Computed properties of AgGe2SiP4 (Fmm2)

The starting structure is a calculated one from the Alexandria database (agm004871932).

Method
The geometry is from r2SCAN (our DFT code, 500 eV cutoff) under symmetry constraints. Values from PBEsol (our DFT code) and SOGGA (VASP) follow a separate relaxation.

Computing times, on virtual CPUs of a shared AMD EPYC server
Method | k-points | One run
r2SCAN (our DFT code) | 8×8×8 | 2.5 min on 1 CPU
r2SCAN (GPAW) | 8×8×8 | not given
PBEsol (our DFT code) | 8×8×8 | 79 s on 1 CPU
SOGGA (VASP) | 8×8×8 | not given
MS2 (VASP) | 8×8×8 | not given
HSE06 (our DFT code) | 7×7×7 | 90 s on 6 CPUs
One run is the wall time to compute the 8-atom cell from scratch, at fixed geometry with those k-points, plus any analysis of its bands, orbitals and charges, which differs between methods.

The formation energy's elemental references include orthorhombic P. The resistivity is only the part that phonons cause in a perfect, ordered crystal, by the Boltzmann equation with harmonic phonons and no thermal expansion. In tests, half of 74 compounds measured 1.1 to 2 times r2SCAN's value, or 1.2 to 2.1 times PBEsol's, in part from their defects. A quarter measured more, carbides often several times as much, and a few about a third less than was computed. The mean over directions is the inverse of the mean conductivity, and is near a polycrystal's value. SOGGA is a GGA for solids, which keeps the gradient expansion to second order. The density of states is a broadened average over interpolated bands, and can be 20% or more from the value at the Fermi level itself.

Properties
Formation energy (eV/atom): r2SCAN gives −0.019, PBEsol gives −0.019, SOGGA gives 0.000
Volume per atom (Å³): r2SCAN gives 20.27, PBEsol gives 20.00, SOGGA gives 19.64
Resistivity from phonons at 300 K (mean over directions), in μΩ cm: PBEsol gives 84.6
Bulk modulus (GPa): PBEsol gives 75
Density of states at E_F (states/eV per atom): r2SCAN gives 0.16, PBEsol gives 0.18, SOGGA gives 0.16
Shear modulus (GPa): PBEsol gives 35

It has no band gap in r2SCAN. It has none in HSE06 either.

Stability
At 0 K, PBEsol finds no imaginary vibration in a supercell of 64 atoms. The machine-learned potential SevenNet-0 relaxes the crystal into a higher symmetry, or very nearly so.

Structure
The crystal is orthorhombic, Fmm2 (No. 42), with a = 7.652 Å, b = 8.345 Å, c = 10.158 Å. Its sites are Si 4a (0, 0, 0.5054); P 8c (0, 0.233, 0.3882), 8d (0.263, 0, 0.1358); Ge 8b (1/4, 1/4, 0.2471); Ag 4a (0, 0, 0.9984).